Crystal record: Mg2In4AlZnSn4 (I222)

Mg2In4AlZnSn4 was modelled from MgIn2GaSn2 (Ibam) by replacing Ga by Zn, then replacing 50% of the Zn by Al in an ordered pattern.

The geometry is from r2SCAN (our DFT code, 500 eV cutoff) under symmetry constraints. Values from PBEsol (our DFT code) and the machine-learned potential PET-MAD-S 1.6 follow a separate relaxation.

Computing times, on virtual CPUs of a shared AMD EPYC server
Method | k-points | One run
r2SCAN (our DFT code) | 6×6×6 | 2.2 min on 1 CPU
r2SCAN (VASP) | 6×6×6 | not given
PBEsol (our DFT code) | 6×6×6 | 1.7 min on 1 CPU
r2SCAN+rVV10 (our DFT code) | 6×6×6 | 78 s on 1 CPU
HSE06 (our DFT code) | 6×6×6 | 83 s on 12 CPUs
PET-MAD-S 1.6 | n/a | under 1 s on 1 CPU
One run is the wall time to compute the 12-atom cell from scratch, at fixed geometry with those k-points, plus any analysis of its bands, orbitals and charges, which differs between methods.

The density of states is a broadened average over interpolated bands, and can be 20% or more from the value at the Fermi level itself.

data_Mg2In4AlZnSn4
_symmetry_space_group_name_H-M 'I222'
_symmetry_Int_Tables_number 23
_cell_length_a 6.485
_cell_length_b 6.493
_cell_length_c 14.148
_cell_angle_alpha 90
_cell_angle_beta 90
_cell_angle_gamma 90
loop_
_atom_site_label
_atom_site_fract_x
_atom_site_fract_y
_atom_site_fract_z
Mg1 0 0.5 0
Mg2 0 0 0
Al1 0 0 0.5
Zn1 0.5 0 0
In1 0.2585 0.2516 0.3395
Sn1 0.271 0.2496 0.1285

At 0 K, PBEsol finds a vibration that is very soft or unstable. In r2SCAN it is unstable against its elements.

Property | r2SCAN | PBEsol | PET-MAD-S 1.6
Formation energy (eV/atom) | 0.021 | −0.010 | 0.014
Volume per atom (Å³) | 24.82 | 24.32 | 24.62
Density of states within 0.4 eV of E_F (states/eV per atom) | 0.34 | 0.37 | n/a

It has no band gap in r2SCAN. It has none in HSE06 either.